Relaxed structures: Sn3SeTe2

One point defect at a time was put into Sn3SeTe2: Sn vacancy (next to 6 Te); Te vacancy; Te interstitial. The perfect cell has 24 atoms. Its lattice was held, and the atoms relaxed.

A neutral Te vacancy in Sn3SeTe2 (P-3m1), 24-atom cell, relaxed in PBEsol:
{"group": "P3m1", "cell": {"a": 8.73, "c": 10.685}, "sites": [["Se", "1b", "1/3", "2/3", 0.992], ["Se", "3d", 0.3385, 0.1692, 0.002], ["Sn", "1a", 0, 0, 0.1416], ["Sn", "1b", "1/3", "2/3", 0.4931], ["Sn", "1c", "2/3", "1/3", 0.8403], ["Sn", "3d", 0.1747, 0.3494, 0.8443], ["Sn", "3d", 0.2832, 0.1416, 0.5081], ["Sn", "3d", 0.5116, 0.0232, 0.1571], ["Te", "1c", "2/3", "1/3", 0.345], ["Te", "3d", 0.1662, 0.3323, 0.3231], ["Te", "3d", 0.5004, 0.0008, 0.6699]]}
